Relaxed structures: Ti4InN2S

One point defect at a time was put into Ti4InN2S: S vacancy; Ti vacancy (site 2 of 2). The perfect cell has 32 atoms. Its lattice was held, and the atoms relaxed.

Ti4InN2S (P-6m2), relaxed in r2SCAN+rVV10:
{"group": "P-6m2", "cell": {"a": 3.123, "c": 12.449}, "sites": [["In", "1a", 0, 0, 0], ["N", "2i", "2/3", "1/3", 0.2737], ["S", "1d", "1/3", "2/3", 0.5], ["Ti", "2g", 0, 0, 0.3649], ["Ti", "2h", "1/3", "2/3", 0.1906]]}

A neutral S vacancy in Ti4InN2S (P-6m2), 32-atom cell, relaxed in r2SCAN:
{"group": "P-6m2", "cell": {"a": 6.265, "c": 12.476}, "sites": [["In", "1c", "1/3", "2/3", 0], ["In", "3j", 0.332, 0.166, 0], ["N", "2i", "2/3", "1/3", 0.2753], ["N", "6n", 0.1655, 0.3309, 0.2767], ["S", "3k", 0.0009, 0.5004, 0.5], ["Ti", "2g", 0, 0, 0.1936], ["Ti", "2h", "1/3", "2/3", 0.3644], ["Ti", "6n", 0.0011, 0.5005, 0.1915], ["Ti", "6n", 0.3389, 0.1695, 0.3659]]}

A neutral S vacancy in Ti4InN2S (P-6m2), 32-atom cell, relaxed in PBEsol:
{"group": "P-6m2", "cell": {"a": 6.201, "c": 12.409}, "sites": [["In", "1c", "1/3", "2/3", 0], ["In", "3j", 0.3322, 0.1661, 0], ["N", "2i", "2/3", "1/3", 0.2752], ["N", "6n", 0.1655, 0.331, 0.2763], ["S", "3k", 0.0007, 0.5003, 0.5], ["Ti", "2g", 0, 0, 0.1933], ["Ti", "2h", "1/3", "2/3", 0.3651], ["Ti", "6n", 0.001, 0.5005, 0.1913], ["Ti", "6n", 0.3389, 0.1695, 0.3661]]}

A neutral S vacancy in Ti4InN2S (P-6m2), 32-atom cell, relaxed in r2SCAN+rVV10:
{"group": "P-6m2", "cell": {"a": 6.246, "c": 12.449}, "sites": [["In", "1a", 0, 0, 0], ["In", "3j", 0.5006, 0.0012, 0], ["N", "2h", "1/3", "2/3", 0.2753], ["N", "6n", 0.3357, 0.1679, 0.2764], ["S", "3k", 0.1662, 0.3323, 0.5], ["Ti", "2g", 0, 0, 0.3644], ["Ti", "2i", "2/3", "1/3", 0.1928], ["Ti", "6n", 0.0049, 0.5025, 0.3661], ["Ti", "6n", 0.1662, 0.3324, 0.1909]]}

A neutral Ti vacancy (site 2 of 2) in Ti4InN2S (P-6m2), 32-atom cell, relaxed in r2SCAN:
{"group": "P3m1", "cell": {"a": 6.265, "c": 12.476}, "sites": [["In", "1b", "1/3", "2/3", 0.0012], ["In", "3d", 0.3288, 0.1644, 0.0031], ["N", "1c", "2/3", "1/3", 0.27], ["N", "1c", "2/3", "1/3", 0.7249], ["N", "3d", 0.1661, 0.3323, 0.7257], ["N", "3d", 0.1729, 0.3458, 0.2766], ["S", "1a", 0, 0, 0.4974], ["S", "3d", 0.5015, 0.0029, 0.5001], ["Ti", "1a", 0, 0, 0.8084], ["Ti", "1b", "1/3", "2/3", 0.3702], ["Ti", "1b", "1/3", "2/3", 0.6349], ["Ti", "3d", 0.0058, 0.5029, 0.1928], ["Ti", "3d", 0.323, 0.1615, 0.3595], ["Ti", "3d", 0.3344, 0.1672, 0.6348], ["Ti", "3d", 0.5006, 0.0012, 0.808]]}

A neutral Ti vacancy (site 2 of 2) in Ti4InN2S (P-6m2), 32-atom cell, relaxed in PBEsol:
{"group": "P3m1", "cell": {"a": 6.201, "c": 12.409}, "sites": [["In", "1b", "1/3", "2/3", 0.0011], ["In", "3d", 0.3289, 0.1644, 0.0034], ["N", "1c", "2/3", "1/3", 0.2699], ["N", "1c", "2/3", "1/3", 0.7253], ["N", "3d", 0.1663, 0.3326, 0.7261], ["N", "3d", 0.1714, 0.3427, 0.2754], ["S", "1a", 0, 0, 0.4975], ["S", "3d", 0.5015, 0.0029, 0.5], ["Ti", "1a", 0, 0, 0.8085], ["Ti", "1b", "1/3", "2/3", 0.3705], ["Ti", "1b", "1/3", "2/3", 0.6338], ["Ti", "3d", 0.0065, 0.5032, 0.193], ["Ti", "3d", 0.3245, 0.1623, 0.3604], ["Ti", "3d", 0.3342, 0.1671, 0.6342], ["Ti", "3d", 0.5004, 0.0009, 0.8083]]}

A neutral Ti vacancy (site 2 of 2) in Ti4InN2S (P-6m2), 32-atom cell, relaxed in r2SCAN+rVV10:
{"group": "P3m1", "cell": {"a": 6.246, "c": 12.449}, "sites": [["In", "1b", "1/3", "2/3", 0.001], ["In", "3d", 0.3284, 0.1642, 0.0034], ["N", "1c", "2/3", "1/3", 0.2697], ["N", "1c", "2/3", "1/3", 0.7252], ["N", "3d", 0.1662, 0.3324, 0.7261], ["N", "3d", 0.1725, 0.3451, 0.2761], ["S", "1a", 0, 0, 0.4975], ["S", "3d", 0.5015, 0.003, 0.5], ["Ti", "1a", 0, 0, 0.8091], ["Ti", "1b", "1/3", "2/3", 0.3701], ["Ti", "1b", "1/3", "2/3", 0.6347], ["Ti", "3d", 0.0057, 0.5028, 0.1922], ["Ti", "3d", 0.3232, 0.1616, 0.3595], ["Ti", "3d", 0.3343, 0.1672, 0.6347], ["Ti", "3d", 0.5006, 0.0012, 0.8087]]}
